Sn5GeN8 (Pm)

This crystal was derived from Si3N4 (P63/m) by replacing Si by Sn, then replacing 16.7% of the Sn by Ge in an ordered pattern.

How was it computed?
The geometry is from PBEsol (our DFT code, 420 eV cutoff) under symmetry constraints. Single-point runs followed with MS2 (VASP). Values from the machine-learned potential PET-OMAD-S follow a separate relaxation.

Computing times, on virtual CPUs of a shared Intel Xeon (Granite Rapids) server
Method | k-points | One run
PBEsol (our DFT code) | 3×3×7 | 2.4 min on 1 CPU
MS2 (VASP) | 3×3×7 | not given
PET-OMAD-S | n/a | 1 s on 1 CPU
One run is the wall time to compute the 14-atom cell from scratch, at fixed geometry with those k-points, plus any analysis of its bands, orbitals and charges, which differs between methods.

Where are the atoms?
The crystal is monoclinic (Pm). Its primitive cell in extended XYZ format, in Å:
14
Lattice="8.5635 -0.0246 0 -4.3034 7.5898 0 0 0 3.3713" pbc="T T T"
N -0.036 5.191 2.528
N 4.197 2.459 0.843
N -2.981 5.283 2.528
N -1.422 7.32 0.843
N 2.817 5.009 0.843
N 1.25 2.162 2.528
N -1.586 2.848 0.843
N 6.194 0.145 2.528
Ge -1.462 6.346 2.528
Sn 2.307 1.751 0.843
Sn 4.819 4.404 0.843
Sn -0.499 3.223 2.528
Sn 1.935 5.69 2.528
Sn 5.724 1.15 0.843

What does the calculation predict?
Property | Method and value
Band gap (eV) | PBEsol gives 0.27, MS2 gives 0.47
Formation energy (eV/atom) | PBEsol gives 0.190, PET-OMAD-S gives 0.160
Volume per atom (Å³) | PBEsol gives 15.63, PET-OMAD-S gives 15.54
Harmonic-mean electron mass (m_e) | MS2 gives 0.117

The PBEsol gap is so narrow that the bands may be crossed or inverted. In VASP, PBEsol gives a formation energy of 0.149 eV/atom.

What is known of its stability?
At 0 K, PBEsol finds it unstable, with imaginary vibration at the zone centre (down to 73i cm⁻¹). In PBEsol it is unstable against its elements.